Relaxed structures: GaAl2P3

In GaAl2P3, every P atom was replaced by As or Sb. Each began in the structure of GaAl2P3, and the atoms and the lattice relaxed within its symmetry.

GaAl2P3 (C222), relaxed in r2SCAN (our DFT code):
{"group": "C222", "cell": {"a": 5.471, "b": 16.413, "c": 5.47}, "sites": [["Al", "2a", 0, 0, 0], ["Al", "2c", 0, 0.5, 0.5], ["Al", "4h", 0, 0.1667, 0.5], ["Ga", "4g", 0, 0.3332, 0], ["P", "4k", 0.25, 0.25, 0.25], ["P", "8l", 0.25, 0.4166, 0.7498]]}

GaAl2P3 (C222), relaxed in WC (GPAW):
{"group": "C222", "cell": {"a": 5.478, "b": 16.432, "c": 5.475}, "sites": [["Al", "2a", 0, 0, 0], ["Al", "2c", 0, 0.5, 0.5], ["Al", "4h", 0, 0.1665, 0.5], ["Ga", "4g", 0, 0.3333, 0], ["P", "4k", 0.25, 0.25, 0.2521], ["P", "8l", 0.2491, 0.083, 0.749]]}

GaAl2P3 (C222), relaxed in vdW-DF3-opt2 (Quantum ESPRESSO):
{"group": "C222", "cell": {"a": 5.482, "b": 16.447, "c": 5.48}, "sites": [["Al", "2a", 0, 0, 0], ["Al", "2c", 0, 0.5, 0.5], ["Al", "4h", 0, 0.1667, 0.5], ["Ga", "4g", 0, 0.3332, 0], ["P", "4k", 0.25, 0.25, 0.2507], ["P", "8l", 0.2497, 0.0832, 0.7495]]}

GaAl2P3 (C222), relaxed in LDA (CP2K):
{"group": "C222", "cell": {"a": 5.422, "b": 16.264, "c": 5.42}, "sites": [["Al", "2a", 0, 0, 0], ["Al", "2c", 0, 0.5, 0.5], ["Al", "4h", 0, 0.1667, 0.5], ["Ga", "4g", 0, 0.3332, 0], ["P", "4k", 0.25, 0.25, 0.2501], ["P", "8l", 0.25, 0.0833, 0.7497]]}

GaAl2As3 (C222), relaxed in PBEsol (our DFT code):
{"group": "C222", "cell": {"a": 5.671, "b": 17.011, "c": 5.67}, "sites": [["Al", "2a", 0, 0, 0], ["Al", "2c", 0, 0.5, 0.5], ["Al", "4h", 0, 0.1667, 0.5], ["As", "4k", 0.25, 0.25, 0.2499], ["As", "8l", 0.25, 0.4167, 0.7497], ["Ga", "4g", 0, 0.3332, 0]]}

GaAl2As3 (C222), relaxed in WC (GPAW):
{"group": "C222", "cell": {"a": 5.686, "b": 17.056, "c": 5.684}, "sites": [["Al", "2a", 0, 0, 0], ["Al", "2c", 0, 0.5, 0.5], ["Al", "4h", 0, 0.1666, 0.5], ["As", "4k", 0.25, 0.25, 0.2514], ["As", "8l", 0.2494, 0.0831, 0.7492], ["Ga", "4g", 0, 0.3333, 0]]}

GaAl2As3 (C222), relaxed in vdW-DF3-opt2 (Quantum ESPRESSO):
{"group": "C222", "cell": {"a": 5.708, "b": 17.122, "c": 5.706}, "sites": [["Al", "2a", 0, 0, 0], ["Al", "2c", 0, 0.5, 0.5], ["Al", "4h", 0, 0.1666, 0.5], ["As", "4k", 0.25, 0.25, 0.2512], ["As", "8l", 0.2494, 0.0831, 0.7493], ["Ga", "4g", 0, 0.3333, 0]]}

GaAl2Sb3 (C222), relaxed in r2SCAN (our DFT code):
{"group": "C222", "cell": {"a": 6.164, "b": 18.49, "c": 6.164}, "sites": [["Al", "2a", 0, 0, 0], ["Al", "2c", 0, 0.5, 0.5], ["Al", "4h", 0, 0.1669, 0.5], ["Ga", "4g", 0, 0.3331, 0], ["Sb", "4k", 0.25, 0.25, 0.2484], ["Sb", "8l", 0.2493, 0.4164, 0.7502]]}

GaAl2Sb3 (C222), relaxed in PBEsol (our DFT code):
{"group": "C222", "cell": {"a": 6.144, "b": 18.425, "c": 6.143}, "sites": [["Al", "2a", 0, 0, 0], ["Al", "2c", 0, 0.5, 0.5], ["Al", "4h", 0, 0.1669, 0.5], ["Ga", "4g", 0, 0.3331, 0], ["Sb", "4k", 0.25, 0.25, 0.248], ["Sb", "8l", 0.2491, 0.4163, 0.7504]]}

GaAl2Sb3 (C222), relaxed in vdW-DF3-opt2 (Quantum ESPRESSO):
{"group": "C222", "cell": {"a": 6.175, "b": 18.519, "c": 6.173}, "sites": [["Al", "2a", 0, 0, 0], ["Al", "2c", 0, 0.5, 0.5], ["Al", "4h", 0, 0.1668, 0.5], ["Ga", "4g", 0, 0.3332, 0], ["Sb", "4k", 0.25, 0.25, 0.2492], ["Sb", "8l", 0.2497, 0.4166, 0.75]]}

GaAl2As3 (C222), held on the lattice of GaAl2P3, relaxed in r2SCAN (our DFT code):
{"group": "C222", "cell": {"a": 5.471, "b": 16.413, "c": 5.47}, "sites": [["Al", "2a", 0, 0, 0], ["Al", "2c", 0, 0.5, 0.5], ["Al", "4h", 0, 0.1667, 0.5], ["As", "4k", 0.25, 0.25, 0.2502], ["As", "8l", 0.2499, 0.0833, 0.7496], ["Ga", "4g", 0, 0.3333, 0]]}

GaAl2As3 (C222), held on the lattice of GaAl2P3, relaxed in PBEsol (our DFT code):
{"group": "C222", "cell": {"a": 5.461, "b": 16.383, "c": 5.46}, "sites": [["Al", "2a", 0, 0, 0], ["Al", "2c", 0, 0.5, 0.5], ["Al", "4h", 0, 0.1667, 0.5], ["As", "4k", 0.25, 0.25, 0.2498], ["As", "8l", 0.2499, 0.4166, 0.7498], ["Ga", "4g", 0, 0.3333, 0]]}

GaAl2As3 (C222), held on the lattice of GaAl2P3, relaxed in vdW-DF3-opt2 (Quantum ESPRESSO):
{"group": "C222", "cell": {"a": 5.482, "b": 16.447, "c": 5.48}, "sites": [["Al", "2a", 0, 0, 0], ["Al", "2c", 0, 0.5, 0.5], ["Al", "4h", 0, 0.1666, 0.5], ["As", "4k", 0.25, 0.25, 0.2509], ["As", "8l", 0.2497, 0.0832, 0.7495], ["Ga", "4g", 0, 0.3332, 0]]}

GaAl2As3 (C222), held on the lattice of GaAl2P3, relaxed in LDA (CP2K):
{"group": "C222", "cell": {"a": 5.422, "b": 16.264, "c": 5.42}, "sites": [["Al", "2a", 0, 0, 0], ["Al", "2c", 0, 0.5, 0.5], ["Al", "4h", 0, 0.1666, 0.5], ["As", "4k", 0.25, 0.25, 0.2509], ["As", "8l", 0.2496, 0.0832, 0.7493], ["Ga", "4g", 0, 0.3333, 0]]}
